Magnetic moments of EuHf3Mn4Ge4 (Pm)

The starting structure is that of LuSc3Mn4Si4 (Pm), with Lu replaced by Eu, Sc replaced by Hf, and Si replaced by Ge.

VASP relaxed the atoms and the lattice in PBE+U, with PBE PAW potentials (Mn_pv, Ge_d, Eu, Hf_pv), a 520 eV cutoff, Gaussian smearing of 0.1 eV, U = 6 eV on Eu f and 7×3×3 k-points along the computed cell's own vectors. The spins are collinear and spin–orbit coupling is left out, so no moment has an orbital part. An atom's moment is the part within a sphere round it, so the atoms' moments needn't add up to the cell's. In a test, such moments on V to Ni lay typically 0.2 to 0.4 μB from measured ordered moments. In a test, a search of spin orders like the one below ended with antiparallel spins for three in four known antiferromagnets, and with parallel ones for seven in eight ferromagnets.

Computing times, on virtual CPUs of a shared Intel Xeon server
Method | k-points | Work | Runs | Total CPU time
PBE+U (VASP) | 7×3×3 | 1 cell of 24 atoms, relaxed | 10 | 65 h
A total includes any relaxation, mostly from another method's geometry, and further runs for band edges, spin states, other properties or references, whose cells and meshes can differ.

The PBE+U formation energy is against the pure elements, each relaxed by the same method, and has no fitted corrections. In a test on known compounds, such values lay typically 0.05 eV per atom from measured enthalpies, and over 0.18 in one case of ten. It doesn't show whether the crystal is stable against other compounds.

The crystal is monoclinic (Pm). Its 24-atom cell in POSCAR format:
EuHf3Mn4Ge4
1.0
0 3.8994 0
6.6626 0 7.8444
6.9282 0 -7.9157
Mn Ge Eu Hf
8 8 2 6
Direct
0 0.5371 0.1017
0 0.0965 0.0323
0.5 0.4575 0.9038
0.5 0.9051 0.96
0 0.0371 0.6017
0 0.5965 0.5323
0.5 0.9575 0.4038
0.5 0.4051 0.46
0 0.4528 0.3141
0 0.3182 0.9469
0.5 0.5489 0.6699
0.5 0.6804 0.0686
0 0.9528 0.8141
0 0.8182 0.4469
0.5 0.0489 0.1699
0.5 0.1804 0.5686
0 0.6764 0.8543
0 0.1764 0.3543
0 0.3514 0.681
0.5 0.3254 0.1398
0.5 0.6504 0.3277
0 0.8514 0.181
0.5 0.8254 0.6398
0.5 0.1504 0.8277

Spin moments in μB, in the same order of atoms:
PBE+U: 2.78 2.78 −3.03 −2.98 −2.78 −2.78 3.03 2.98 −0.01 −0.01 0.00 0.00 0.01 0.01 0.00 0.00 6.67 −6.67 0.07 −0.19 −0.02 −0.07 0.19 0.02

Property | Method and value
Net spin moment of the 24-atom cell | PBE+U gives 0.00 μB
Formation energy | PBE+U gives −0.359 eV/atom
Volume | PBE+U gives 17.40 Å³ per atom

In PBE+U the state given has antiparallel spins that cancel, and no gap or one of under 0.1 eV. Its spins started with sizes of 4 μB on Mn and 7 μB on Eu. The cell was doubled to hold this order. The crystal was first relaxed from a start with the spin of Eu opposed to those of the 3d metals, and two other patterns of signs were then tried at that geometry. The lower lay 21 meV per atom of Eu or Mn below the first state, so it was relaxed in its turn and is the one given. The first had antiparallel spins that don't cancel, with a net moment of 7.11 μB for this cell. An order that wasn't tried may lie lower. The relaxation kept the symmetry of the atoms and their starting spins. Any distortions of under 0.02 Å were then averaged out.